Relaxed structures: InBAl2Sb4

In InBAl2Sb4, a fraction x of the Sb atoms was replaced by P. Every composition used one cell of 16 atoms with 8 of these sites, and the atoms and the lattice relaxed.

InBAl2SbP3 (Pmm2), relaxed in PBEsol (VASP):
{"group": "Pmm2", "cell": {"a": 3.868, "b": 7.742, "c": 5.587}, "sites": [["Al", "2g", 0, 0.242, 0.0149], ["B", "1c", 0.5, 0, 0.4533], ["In", "1d", 0.5, 0.5, 0.5116], ["P", "1b", 0, 0.5, 0.8018], ["P", "2h", 0.5, 0.2163, 0.2597], ["Sb", "1a", 0, 0, 0.6841]]}
